Relaxed structures: NaBF4

Biaxial strain was applied to NaBF4 in the (100) plane. Positive strain is tensile. The atoms and the rest of the lattice relaxed, so that the only stress is the imposed one.

NaBF4 (Cmcm), -0.5% biaxial strain in the (100) plane, relaxed in PBEsol (Quantum ESPRESSO):
{"group": "Cmcm", "cell": {"a": 6.851, "b": 6.14, "c": 6.816}, "sites": [["B", "4c", 0, 0.1556, 0.75], ["F", "8f", 0, 0.2906, 0.5833], ["F", "8g", 0.1664, 0.0224, 0.75], ["Na", "4c", 0, 0.3474, 0.25]]}

NaBF4 (Cmcm), +0.5% biaxial strain in the (100) plane, relaxed in PBEsol (Quantum ESPRESSO):
{"group": "Cmcm", "cell": {"a": 6.825, "b": 6.202, "c": 6.884}, "sites": [["B", "4c", 0, 0.1591, 0.75], ["F", "8f", 0, 0.2924, 0.5847], ["F", "8g", 0.167, 0.0269, 0.75], ["Na", "4c", 0, 0.344, 0.25]]}

NaBF4 (Cmcm), +1% biaxial strain in the (100) plane, relaxed in PBEsol (Quantum ESPRESSO):
{"group": "Cmcm", "cell": {"a": 6.814, "b": 6.233, "c": 6.918}, "sites": [["B", "4c", 0, 0.1607, 0.75], ["F", "8f", 0, 0.2931, 0.5854], ["F", "8g", 0.1672, 0.0289, 0.75], ["Na", "4c", 0, 0.3425, 0.25]]}

NaBF4 (Cmcm), +1% biaxial strain in the (100) plane, other dimensions held, relaxed in PBEsol (Quantum ESPRESSO):
{"group": "Cmcm", "cell": {"a": 6.838, "b": 6.233, "c": 6.918}, "sites": [["B", "4c", 0, 0.1608, 0.75], ["F", "8f", 0, 0.2934, 0.5854], ["F", "8g", 0.1667, 0.0291, 0.75], ["Na", "4c", 0, 0.3426, 0.25]]}
